Relaxed structures: Ti

One point defect at a time was put into pure Ti: Ti vacancy; H interstitial; O interstitial. The perfect cell has 36 atoms. Its lattice was held, and the atoms relaxed.

A neutral Ti vacancy in Ti (P63/mmc), 36-atom cell, relaxed in PBEsol:
{"group": "P-6m2", "cell": {"a": 8.703, "c": 9.18}, "sites": [["Ti", "1b", 0, 0, 0.5], ["Ti", "1c", "1/3", "2/3", 0], ["Ti", "1d", "1/3", "2/3", 0.5], ["Ti", "1e", "2/3", "1/3", 0], ["Ti", "1f", "2/3", "1/3", 0.5], ["Ti", "6l", 0.335, 0.0059, 0], ["Ti", "6m", 0.0024, 0.3334, 0.5], ["Ti", "6n", 0.1101, 0.2202, 0.2478], ["Ti", "6n", 0.1106, 0.5553, 0.2481], ["Ti", "6n", 0.4433, 0.2216, 0.2519]]}

A neutral H interstitial in Ti (P63/mmc), 36-atom cell, relaxed in PBEsol:
{"group": "P-3m1", "cell": {"a": 8.703, "c": 9.18}, "sites": [["H", "1b", 0, 0, 0.5], ["Ti", "6i", 0.1106, 0.5553, 0.1259], ["Ti", "6i", 0.1108, 0.2216, 0.1253], ["Ti", "6i", 0.1121, 0.5561, 0.626], ["Ti", "6i", 0.1139, 0.2278, 0.6252], ["Ti", "6i", 0.2224, 0.4448, 0.8762], ["Ti", "6i", 0.2229, 0.4457, 0.3744]]}

A neutral O interstitial in Ti (P63/mmc), 36-atom cell, relaxed in PBEsol:
{"group": "P-3m1", "cell": {"a": 8.703, "c": 9.18}, "sites": [["O", "1b", 0, 0, 0.5], ["Ti", "6i", 0.1106, 0.5553, 0.1253], ["Ti", "6i", 0.1113, 0.2227, 0.6293], ["Ti", "6i", 0.1119, 0.556, 0.6264], ["Ti", "6i", 0.1121, 0.2242, 0.1255], ["Ti", "6i", 0.2229, 0.4459, 0.8752], ["Ti", "6i", 0.2231, 0.4461, 0.3727]]}
